Crystal record: BaCa3BiTe2Br (Immm)

This crystal was built from Sr4BiTe2Br (I4/mmm) by replacing Sr by Ba, then replacing 75% of the Ba by Ca in an ordered pattern.

Method
Our DFT code relaxed the cell in HSE06, with our DFT code's soft PAW datasets, plane waves to 420 eV, Gaussian smearing of 0.02 eV. That geometry also served for G0W0@HSE06 (VASP).

Computing times, on virtual CPUs of a shared AMD EPYC server
Method | k-points | One run
HSE06 (our DFT code) | 5×5×5 | 57 s on 4 CPUs
r2SCAN (our DFT code) | 5×5×5 | 78 s on 1 CPU
G0W0@HSE06 (VASP) | 2×2×2 | not given
evGW0@PBEsol (VASP) | 2×2×2 | not given
One run is the wall time to compute the 8-atom cell from scratch, at fixed geometry with those k-points, plus any analysis of its bands, orbitals and charges, which differs between methods.

The G0W0@HSE06 gap is rough, as its basis and k-mesh aren't fully converged. Spin-orbit coupling is left out of the properties listed below, though the crystal holds Bi and Te. The formation energy's elemental references include the Br2 molecule.

Structure
The crystal is orthorhombic (Immm). Its primitive cell in JSON:
{"lattice_angstrom": [[-3.2118, 3.3324, 6.6679], [3.2118, -3.3324, 6.6679], [3.2118, 3.3324, -6.6679]], "species": ["Br", "Ba", "Ca", "Ca", "Ca", "Te", "Te", "Bi"], "fractional": [[0.5, 0.5, 0.0], [0.5, 0.0, 0.5], [0.0, 0.5, 0.5], [0.2341, 0.2341, 0.0], [0.7659, 0.7659, 0.0], [0.7605, 0.2606, 0.5], [0.2394, 0.7395, 0.5], [0.0, 0.0, 0.0]]}

Properties
Property | Method and value
Band gap (eV) | HSE06 gives 1.16, G0W0@HSE06 gives 1.61
Formation energy (eV/atom) | HSE06 gives −1.662
Volume per atom (Å³) | HSE06 gives 35.68

In HSE06 the gap is direct. The self-consistent evGW0@PBEsol in the program VASP gives a band gap of 1.50 eV. PBEsol in our DFT code disagrees on the band gap, giving 0.32 eV. Local-orbital PBEsol in the program CP2K disagrees on the band gap, giving 0.44 eV.

Stability
At 0 K, HSE06 finds a vibration that is very soft or unstable, though PBEsol in our DFT code finds no imaginary vibration at the zone centre. Its HSE06 energy of mixing from Ba4BiTe2Br and Ca4BiTe2Br in the I4/mmm structure is +39 meV/atom.